Crystal record: Hf3V2S10 (P-3m1)

This crystal was derived from Hf3V2Se10 (P-3m1; itself made from HfSe2 by substitution) by replacing Se by S.

Structure relaxed by PBE+D3(BJ) in the program GPAW.

Computing times, on virtual CPUs of a shared server
Method | k-points | One run
PBE+D3(BJ) (GPAW) | 10×10×1 | 3 min on 8 CPUs
One run is the wall time to compute the 15-atom cell from scratch, at fixed geometry with those k-points, plus any analysis of its bands, orbitals and charges, which differs between methods.

The density of states is a broadened average over interpolated bands, and can be 20% or more from the value at the Fermi level itself. The formation energy's elemental references include the S8 molecule. Bulk Hf3V2S10 was computed with parallel spins. At its relaxed geometry under PBE+D3(BJ), one antiparallel start ends within 15 meV per magnetic atom, so the true order is left open.

The crystal is trigonal, P-3m1 (No. 164), with a = 3.479 Å, c = 28.025 Å. Its sites are V 2c (0, 0, 0.1980); S 2d (1/3, 2/3, 0.2455), 2d (2/3, 1/3, 0.3421), 2d (1/3, 2/3, 0.0541), 2d (2/3, 1/3, 0.1504), 2d (1/3, 2/3, 0.4503); Hf 2c (0, 0, 0.3962), 1a (0, 0, 0).

Method | Formation energy (eV/atom) | Spin moment per atom (μB) | Volume per atom (Å³) | Density of states within 0.4 eV of E_F (states/eV per atom)
PBE+D3(BJ) | −1.343 | 0.14 | 19.59 | 0.34

It has no band gap in PBE+D3(BJ), and the states at the Fermi level are mainly V d. In VASP, PBE+D3(BJ) converged to another spin state.